Relaxed structures: Ru2Rh2Co3

In Ru2Rh2Co3, a fraction x of the Rh atoms was replaced by Ir. Every composition used one cell of 14 atoms with 4 of these sites, and the atoms and the lattice relaxed.

Ru2Rh2Co3 (Cm), spin-polarized, relaxed in PBEsol:
{"group": "Cm", "cell": {"a": 4.531, "b": 2.617, "c": 14.699, "beta": 95.92}, "sites": [["Co", "2a", 0.0687, 0.5, 0.706], ["Co", "2a", 0.3588, 0.5, 0.5766], ["Co", "2a", 0.4302, 0, 0.2905], ["Rh", "2a", 0.144, 0, 0.4323], ["Rh", "2a", 0.2162, 0.5, 0.148], ["Ru", "2a", 0.2833, 0, 0.8502], ["Ru", "2a", 0.4989, 0.5, 0.9963]]}

Ru2Ir2Co3 (Cm), spin-polarized, relaxed in PBEsol:
{"group": "Cm", "cell": {"a": 4.557, "b": 2.633, "c": 14.696, "beta": 95.95}, "sites": [["Co", "2a", 0.07, 0.5, 0.7095], ["Co", "2a", 0.1413, 0, 0.4232], ["Co", "2a", 0.4311, 0, 0.2939], ["Ir", "2a", 0.2837, 0, 0.8517], ["Ir", "2a", 0.3559, 0.5, 0.5675], ["Ru", "2a", 0.0013, 0, 0.0038], ["Ru", "2a", 0.2166, 0.5, 0.1505]]}
